Crystal record: La2PtPdBi2 (R3m)

This crystal was derived from Y2PtPdBi2 (R3m; itself made from YPtBi by substitution) by replacing Y by La.

The geometry is from PBEsol (VASP, 500 eV cutoff) under symmetry constraints. Values from the machine-learned potential SevenNet-0 follow a separate relaxation.

Computing times, on virtual CPUs of a shared server
Method | k-points | One run
PBEsol (VASP) | 7×7×7 | 64 s on 6 CPUs
SevenNet-0 | n/a | under 1 s on 1 CPU
One run is the wall time to compute the 6-atom cell from scratch, at fixed geometry with those k-points, plus any analysis of its bands, orbitals and charges, which differs between methods.

Trigonal, R3m (No. 160, hexagonal axes), with a = 4.846 Å, c = 23.730 Å
La 3a (0, 0, 0.7497), 3a (0, 0, 0.2503)
Pd 3a (0, 0, 0.3759)
Pt 3a (0, 0, 0.8738)
Bi 3a (0, 0, 0.0002), 3a (0, 0, 0.5001)

Formation energy (eV/atom): PBEsol gives −1.010, SevenNet-0 gives −1.019
Volume per atom (Å³): PBEsol gives 26.82, SevenNet-0 gives 28.28
Bulk modulus (GPa): SevenNet-0 gives 70
Highest TO phonon at Γ (cm⁻¹): SevenNet-0 gives 111

It has no band gap in PBEsol.

At 0 K, local-orbital PBE in the program CP2K finds no imaginary vibration at the zone centre.